Relaxed structures: Cs2Ca2PAs

The P and As atoms of Cs2Ca2PAs were arranged in different patterns on the sites that they share. All patterns used one cell of 24 atoms with 8 of these sites, and the atoms and the lattice relaxed.

Cs2Ca2PAs (Pmma), relaxed in HSE06 (VASP):
{"group": "Pmma", "cell": {"a": 7.279, "b": 7.276, "c": 8.208}, "sites": [["As", "2f", 0.25, 0.5, 0.1806], ["Ca", "4g", 0, 0.246, 0], ["Cs", "2e", 0.25, 0, 0.3768], ["Cs", "2f", 0.25, 0.5, 0.6324], ["P", "2e", 0.25, 0, 0.8317]]}

Cs2Ca2PAs (Pmma), relaxed in PBEsol (VASP):
{"group": "Pmma", "cell": {"a": 7.192, "b": 7.19, "c": 8.05}, "sites": [["As", "2f", 0.25, 0.5, 0.1827], ["Ca", "4g", 0, 0.246, 0], ["Cs", "2e", 0.25, 0, 0.378], ["Cs", "2f", 0.25, 0.5, 0.6318], ["P", "2e", 0.25, 0, 0.8292]]}

Cs2Ca2PAs (Pmma), relaxed in r2SCAN (VASP):
{"group": "Pmma", "cell": {"a": 7.271, "b": 7.269, "c": 8.206}, "sites": [["As", "2f", 0.25, 0.5, 0.1796], ["Ca", "4g", 0, 0.2462, 0], ["Cs", "2e", 0.25, 0, 0.3782], ["Cs", "2f", 0.25, 0.5, 0.6309], ["P", "2e", 0.25, 0, 0.8319]]}

Cs2Ca2PAs (I-4m2), relaxed in PBEsol (VASP):
{"group": "I-4m2", "cell": {"a": 10.166, "c": 16.106}, "sites": [["As", "8i", 0, 0.2505, 0.409], ["Ca", "2a", 0, 0, 0], ["Ca", "2b", 0, 0, 0.5], ["Ca", "4f", 0, 0.5, 0.5028], ["Ca", "8g", 0.2475, 0.2475, 0], ["Cs", "8i", 0, 0.2497, 0.1847], ["Cs", "8i", 0, 0.2499, 0.6884], ["P", "8i", 0, 0.2495, 0.9141]]}

Cs2Ca2PAs (I-4m2), relaxed in r2SCAN (VASP):
{"group": "I-4m2", "cell": {"a": 10.278, "c": 16.417}, "sites": [["As", "8i", 0, 0.2496, 0.1605], ["Ca", "2c", 0, 0.5, 0.25], ["Ca", "2d", 0, 0.5, 0.75], ["Ca", "4e", 0, 0, 0.2524], ["Ca", "8h", 0.2476, 0.2524, 0.75], ["Cs", "8i", 0, 0.25, 0.4385], ["Cs", "8i", 0, 0.2503, 0.9351], ["P", "8i", 0, 0.2504, 0.6655]]}

Cs2Ca2PAs (P21/m), relaxed in HSE06 (VASP):
{"group": "P2_1/m", "cell": {"a": 9.681, "b": 5.144, "c": 9.699, "beta": 115.87}, "sites": [["As", "2e", 0.465, 0.25, 0.785], ["Ca", "2e", 0.1214, 0.25, 0.6238], ["Ca", "2e", 0.3712, 0.75, 0.8737], ["Cs", "2e", 0.1876, 0.25, 0.0633], ["Cs", "2e", 0.3094, 0.75, 0.4408], ["P", "2e", 0.0397, 0.75, 0.7088]]}

Cs2Ca2PAs (P21/m), relaxed in PBEsol (VASP):
{"group": "P2_1/m", "cell": {"a": 9.519, "b": 5.083, "c": 9.528, "beta": 115.48}, "sites": [["As", "2e", 0.4657, 0.25, 0.7837], ["Ca", "2e", 0.1212, 0.25, 0.624], ["Ca", "2e", 0.371, 0.75, 0.8738], ["Cs", "2e", 0.1868, 0.25, 0.0636], ["Cs", "2e", 0.3094, 0.75, 0.4401], ["P", "2e", 0.0384, 0.75, 0.7101]]}

Cs2Ca2PAs (P21/m), relaxed in r2SCAN (VASP):
{"group": "P2_1/m", "cell": {"a": 9.681, "b": 5.139, "c": 9.688, "beta": 115.9}, "sites": [["As", "2e", 0.4643, 0.25, 0.7853], ["Ca", "2e", 0.1215, 0.25, 0.6238], ["Ca", "2e", 0.3714, 0.75, 0.8737], ["Cs", "2e", 0.1865, 0.25, 0.0635], ["Cs", "2e", 0.3098, 0.75, 0.4396], ["P", "2e", 0.04, 0.75, 0.7089]]}
